Relaxed structures: Sb4SSeTe4

In Sb4SSeTe4, every Sb atom was replaced by Sc, In or Bi. Each began in the structure of Sb4SSeTe4, and the atoms and the lattice relaxed within its symmetry.

Sb4SSeTe4 (Cm), relaxed in r2SCAN+D3(BJ):
{"group": "Cm", "cell": {"a": 20.113, "b": 4.178, "c": 7.241, "beta": 97.11}, "sites": [["S", "2a", 0.331, 0.5, 0.6026], ["Sb", "2a", 0.0943, 0, 0.7013], ["Sb", "2a", 0.1035, 0.5, 0.2003], ["Sb", "2a", 0.3905, 0.5, 0.3047], ["Sb", "2a", 0.3993, 0, 0.7915], ["Se", "2a", 0.3209, 0, 0.1113], ["Te", "2a", 0.185, 0.5, 0.8922], ["Te", "2a", 0.1864, 0, 0.4017], ["Te", "2a", 0.4942, 0.5, 0.9979], ["Te", "2a", 0.495, 0, 0.4965]]}

Sb4SSeTe4 (Cm), relaxed in rVV10:
{"group": "Cm", "cell": {"a": 19.945, "b": 4.29, "c": 7.417, "beta": 97.36}, "sites": [["S", "2a", 0.3255, 0.5, 0.6009], ["Sb", "2a", 0.0983, 0, 0.7031], ["Sb", "2a", 0.1062, 0.5, 0.2031], ["Sb", "2a", 0.3887, 0.5, 0.3065], ["Sb", "2a", 0.3956, 0, 0.7933], ["Se", "2a", 0.3165, 0, 0.1063], ["Te", "2a", 0.1899, 0.5, 0.8931], ["Te", "2a", 0.1914, 0, 0.4022], ["Te", "2a", 0.4932, 0.5, 0.996], ["Te", "2a", 0.4948, 0, 0.4955]]}

Sc4SSeTe4 (Cm), relaxed in rVV10:
{"group": "Cm", "cell": {"a": 19.878, "b": 4.062, "c": 7.033, "beta": 96.79}, "sites": [["S", "2a", 0.342, 0.5, 0.6141], ["Sc", "2a", 0.0951, 0, 0.6996], ["Sc", "2a", 0.0953, 0.5, 0.1975], ["Sc", "2a", 0.3941, 0, 0.7918], ["Sc", "2a", 0.3952, 0.5, 0.3046], ["Se", "2a", 0.3337, 0, 0.1109], ["Te", "2a", 0.1762, 0, 0.3928], ["Te", "2a", 0.1764, 0.5, 0.8916], ["Te", "2a", 0.4954, 0.5, 0.9988], ["Te", "2a", 0.4966, 0, 0.4984]]}

In4SSeTe4 (Cm), relaxed in rVV10:
{"group": "Cm", "cell": {"a": 19.399, "b": 4.208, "c": 7.451, "beta": 96.04}, "sites": [["In", "2a", 0.1038, 0, 0.7054], ["In", "2a", 0.1058, 0.5, 0.2048], ["In", "2a", 0.3882, 0.5, 0.3243], ["In", "2a", 0.3888, 0, 0.8127], ["S", "2a", 0.3297, 0.5, 0.626], ["Se", "2a", 0.3224, 0, 0.1234], ["Te", "2a", 0.1843, 0.5, 0.8965], ["Te", "2a", 0.1844, 0, 0.401], ["Te", "2a", 0.4963, 0.5, 0.9534], ["Te", "2a", 0.4964, 0, 0.4525]]}

Bi4SSeTe4 (Cm), relaxed in rVV10:
{"group": "Cm", "cell": {"a": 20.18, "b": 4.388, "c": 7.59, "beta": 97.3}, "sites": [["Bi", "2a", 0.1087, 0.5, 0.208], ["Bi", "2a", 0.1097, 0, 0.6979], ["Bi", "2a", 0.3956, 0, 0.7986], ["Bi", "2a", 0.3979, 0.5, 0.2983], ["S", "2a", 0.176, 0, 0.3933], ["Se", "2a", 0.184, 0.5, 0.8947], ["Te", "2a", 0.0049, 0.5, 0.5029], ["Te", "2a", 0.0067, 0, 0.0017], ["Te", "2a", 0.308, 0.5, 0.5998], ["Te", "2a", 0.3086, 0, 0.1048]]}

In4SSeTe4 (Cm), held on the lattice of Sb4SSeTe4, relaxed in r2SCAN+D3(BJ):
{"group": "Cm", "cell": {"a": 20.128, "b": 4.176, "c": 7.238, "beta": 97.05}, "sites": [["In", "2a", 0.1064, 0.5, 0.1899], ["In", "2a", 0.1072, 0, 0.6788], ["In", "2a", 0.3984, 0.5, 0.2873], ["In", "2a", 0.4008, 0, 0.7915], ["S", "2a", 0.1618, 0, 0.3776], ["Se", "2a", 0.1685, 0.5, 0.8822], ["Te", "2a", 0.0028, 0, 0.0527], ["Te", "2a", 0.0046, 0.5, 0.5501], ["Te", "2a", 0.3237, 0, 0.0937], ["Te", "2a", 0.3258, 0.5, 0.596]]}

In4SSeTe4 (Cm), held on the lattice of Sb4SSeTe4, relaxed in rVV10:
{"group": "Cm", "cell": {"a": 19.962, "b": 4.286, "c": 7.411, "beta": 97.31}, "sites": [["In", "2a", 0.1033, 0, 0.712], ["In", "2a", 0.1046, 0.5, 0.2124], ["In", "2a", 0.3896, 0.5, 0.3204], ["In", "2a", 0.3904, 0, 0.81], ["S", "2a", 0.3328, 0.5, 0.6197], ["Se", "2a", 0.3251, 0, 0.1171], ["Te", "2a", 0.1807, 0.5, 0.9051], ["Te", "2a", 0.1811, 0, 0.408], ["Te", "2a", 0.4961, 0, 0.4477], ["Te", "2a", 0.4963, 0.5, 0.9478]]}
